Relaxed structures: Fe2Co3Ni2

Films of Fe2Co3Ni2 with (100) faces were cut to different thicknesses. Each has the bulk's composition, and bare surfaces. Indices refer to the conventional cell of the ordered crystal (C2/m). The in-plane lattice was held at the bulk's, and all atoms relaxed.

Fe2Co3Ni2 (C2/m), spin-polarized, relaxed in PBEsol:
{"group": "C2/m", "cell": {"a": 7.77, "b": 3.504, "c": 5.529, "beta": 98.7}, "sites": [["Co", "2a", 0, 0, 0], ["Co", "4i", 0.1398, 0, 0.4275], ["Fe", "4i", 0.2106, 0.5, 0.1459], ["Ni", "4i", 0.0728, 0.5, 0.711]]}

The (100) surface of Fe2Co3Ni2 (C2/m), 3.8 Å film, spin-polarized, relaxed in r2SCAN:
7
Lattice="3.6111 0 0 0 5.563 0 0 0 16.2347" pbc="T T F"
Fe 0 4.403 6.696
Co 1.806 2.761 7.1
Ni 0 1.147 7.496
Co 1.806 4.972 8.117
Ni 0 3.234 8.739
Co 1.806 1.62 9.135
Fe 0 5.541 9.538

The (100) surface of Fe2Co3Ni2 (C2/m), 3.8 Å film, spin-polarized, relaxed in PBEsol:
7
Lattice="3.5041 0 0 0 5.529 0 0 0 16.2347" pbc="T T F"
Fe 0 4.332 6.665
Co 1.752 2.769 7.138
Ni 0 1.122 7.464
Co 1.752 4.941 8.117
Ni 0 3.232 8.77
Co 1.752 1.585 9.097
Fe 0 0.022 9.57

The (100) surface of Fe2Co3Ni2 (C2/m), 7.7 Å film, spin-polarized, relaxed in r2SCAN:
14
Lattice="3.6111 0 0 0 5.563 0 0 0 20.0751" pbc="T T F"
Fe 0 4.459 6.667
Co 1.806 2.748 7.091
Ni 0 1.129 7.536
Co 1.806 4.989 8.096
Ni 0 3.249 8.697
Co 1.806 1.597 9.171
Fe 0 5.543 9.734
Fe 1.806 3.809 10.341
Co 0 2.192 10.904
Ni 1.806 0.541 11.378
Co 0 4.363 11.98
Ni 1.806 2.66 12.539
Co 0 1.042 12.984
Fe 1.806 4.894 13.408

The (100) surface of Fe2Co3Ni2 (C2/m), 7.7 Å film, spin-polarized, relaxed in PBEsol:
14
Lattice="3.5041 0 0 0 5.529 0 0 0 20.0751" pbc="T T F"
Fe 0 4.356 6.616
Co 1.752 2.733 7.093
Ni 0 1.088 7.534
Co 1.752 4.942 8.083
Ni 0 3.251 8.698
Co 1.752 1.602 9.159
Fe 0 5.495 9.726
Fe 1.752 3.8 10.349
Co 0 2.165 10.916
Ni 1.752 0.516 11.377
Co 0 4.354 11.992
Ni 1.752 2.679 12.541
Co 0 1.034 12.982
Fe 1.752 4.939 13.459

The (100) surface of Fe2Co3Ni2 (C2/m), 11.5 Å film, spin-polarized, relaxed in r2SCAN:
21
Lattice="3.6111 0 0 0 5.563 0 0 0 23.9156" pbc="T T F"
Fe 0 4.487 6.678
Co 1.806 2.773 7.089
Ni 0 1.161 7.528
Co 1.806 5.021 8.1
Ni 0 3.279 8.704
Co 1.806 1.623 9.168
Fe 0 0.01 9.722
Fe 1.806 3.823 10.345
Co 0 2.182 10.913
Ni 1.806 0.555 11.374
Co 0 4.381 11.958
Ni 1.806 2.643 12.542
Co 0 1.016 13.003
Fe 1.806 4.939 13.571
Fe 0 3.188 14.193
Co 1.806 1.576 14.748
Ni 0 5.483 15.212
Co 1.806 3.741 15.815
Ni 0 2.038 16.388
Co 1.806 0.426 16.826
Fe 0 4.275 17.238

The (100) surface of Fe2Co3Ni2 (C2/m), 11.5 Å film, spin-polarized, relaxed in PBEsol:
21
Lattice="3.5041 0 0 0 5.529 0 0 0 23.9156" pbc="T T F"
Fe 0 4.352 6.618
Co 1.752 2.734 7.092
Ni 0 1.09 7.536
Co 1.752 4.948 8.081
Ni 0 3.258 8.695
Co 1.752 1.604 9.167
Fe 0 5.503 9.728
Fe 1.752 3.799 10.342
Co 0 2.154 10.896
Ni 1.752 0.513 11.395
Co 0 4.354 11.958
Ni 1.752 2.666 12.521
Co 0 1.025 13.019
Fe 1.752 4.909 13.573
Fe 0 3.205 14.188
Co 1.752 1.575 14.749
Ni 0 5.45 15.22
Co 1.752 3.76 15.835
Ni 0 2.089 16.38
Co 1.752 0.445 16.824
Fe 0 4.356 17.298
